Computed properties of BaSiN2O8 (C2/m)

This crystal was modelled from BaSiP2O8 (C2/m) by replacing P by N.

We optimised the atoms and lattice with plane-wave HSE06 in VASP, keeping the symmetry. We then ran RPA@r2SCAN (VASP) on the result. For comparison we relaxed it with r2SCAN (VASP).

Computing times, on virtual CPUs of a shared Intel Xeon server
Method | k-points | One run
HSE06 (VASP) | 4×4×2 | 5.9 min on 12 CPUs
r2SCAN (VASP) | 6×6×4 | 4.8 min on 1 CPU
mBJ (VASP) | 6×6×4 | 7.6 min on 1 CPU
RPA@r2SCAN (VASP) | n/a | 42 min on 16 CPUs
HSE06+BSE (VASP) | 6×6×3 | 12 min on 16 CPUs
One run is the wall time to compute the 12-atom cell from scratch, at fixed geometry with those k-points, plus any analysis of its bands, orbitals and charges, which differs between methods. Semilocal runs correct the energies, forces and stresses of HSE06 (VASP) for a coarse k-mesh, and a single run's time leaves them out. The time of a method with +BSE in its name includes its semilocal bands and screening, but not the run whose gap it borrows. The RPA's time for a cell covers about twenty starts of its program, on the primitive cell and several k-meshes, which count as one run.

The RPA's numerical error is about 5 meV per atom in a crystal with a clear gap and 15 in one without, or at times three times that, so it doesn't resolve smaller differences. The HSE06 k-mesh is coarse, which can put its gap about 0.05 eV off.

The crystal is monoclinic (C2/m). Its primitive cell in POSCAR format:
BaSiN2O8
1.0
1.8428 -3.9348 -0.0926
4.3448 0.0278 -0.0926
-0.6391 0.4036 7.4934
O Si N Ba
8 1 2 1
Direct
0.241 0.241 0.5434
0.759 0.759 0.4566
0.3189 0.3189 0.8435
0.6811 0.6811 0.1565
0.7514 0.273 0.3266
0.2486 0.727 0.6734
0.727 0.2486 0.6734
0.273 0.7514 0.3266
0 0 0.5
0.372 0.372 0.6819
0.628 0.628 0.3181
0 0 0

Si has 6 O at 1.75 to 1.80 Å; N has 4 O at 1.32 to 1.41 Å.

Method | Band gap (eV) | Formation energy (eV/atom) | Volume per atom (Å³) | Harmonic-mean electron mass (m_e)
HSE06 | 6.05 | −1.039 | 10.68 | n/a
r2SCAN | 3.99 | −1.123 | 10.75 | 0.728
RPA@r2SCAN | n/a | −1.046 | n/a | n/a

In HSE06 the valence edge is mainly O p. Excitons were added by the Bethe-Salpeter equation (HSE06+BSE, in VASP), on r2SCAN bands moved rigidly to the gap of HSE06. In tests, such excitons' binding energies lay 10 to 90% above those of published calculations. The ions are held still. In a polar crystal their screening weakens the real binding, at times severalfold if it is well under 1 eV. The equation's k-mesh and limited bands can put its refractive index 5% off, or 10% near the absorption edge. HSE06's gap is often 1 to 3 eV too narrow in a wide-gap crystal, and about 1 eV in a thin film, which puts the excitons too low by as much, and an index up to 15% too high. In HSE06+BSE, the lowest direct exciton's binding energy is 1.42 eV, the lowest bright exciton's energy is 4.86 eV and the mean refractive index at 589 nm is 1.82. The binding energy counts from the smallest direct gap, and that exciton is dark or weak.

At 0 K, the machine-learned potential SevenNet-0 finds no imaginary vibration in a supercell of 48 atoms.